Crystal record: Pb3Zn2Te5 (R-3m)

Pb3Zn2Te5 was built from Pb3Cd2S5 (R-3m; itself made from PbS by substitution) by replacing S by Te, then replacing Cd by Zn.

How was it computed?
We optimised the atoms and lattice with plane-wave r2SCAN in VASP, keeping the symmetry. For comparison we relaxed it with PBEsol (VASP) and the machine-learned potential PET-MAD-S 1.6.

Computing times, on virtual CPUs of a shared Intel Xeon server
Method | k-points | One run
r2SCAN (VASP) | 8×8×8 | 3.1 min on 16 CPUs
PBEsol (VASP) | 8×8×8 | 3.1 min on 4 CPUs
PET-MAD-S 1.6 | n/a | under 1 s on 1 CPU
One run is the wall time to compute the 10-atom cell from scratch, at fixed geometry with those k-points, plus any analysis of its bands, orbitals and charges, which differs between methods.

A machine-learned potential finds that this structure, once disturbed, distorts and gains at least 72 meV per atom. The density of states is a broadened average over interpolated bands, and can be 20% or more from the value at the Fermi level itself.

Where are the atoms?
{"space_group": "R-3m (No. 166, hexagonal axes)", "abc_angstrom": [4.361, 4.361, 54.631], "angles": [90, 90, 120], "sites": [["Te", "6c", 0, 0, 0.2961], ["Te", "6c", 0, 0, 0.0928], ["Te", "3b", 0, 0, 0.5], ["Zn", "6c", 0, 0, 0.3983], ["Pb", "3a", 0, 0, 0], ["Pb", "6c", 0, 0, 0.2031]]}

What does the calculation predict?
Property | Method and value
Formation energy (eV/atom) | r2SCAN gives −0.358, PBEsol gives −0.253, PET-MAD-S 1.6 gives −0.386
Volume per atom (Å³) | r2SCAN gives 30.00, PBEsol gives 28.78, PET-MAD-S 1.6 gives 29.98
Bulk modulus (GPa) | PET-MAD-S 1.6 gives 45
Density of states at E_F (states/eV per atom) | r2SCAN gives 0.05, PBEsol gives 0.11

It has no band gap in r2SCAN, and the states at the Fermi level are mainly Te p and Pb p.

What is known of its stability?
At 0 K, PET-MAD-S 1.6 finds it unstable, with imaginary vibration at the zone centre (down to 47i cm⁻¹).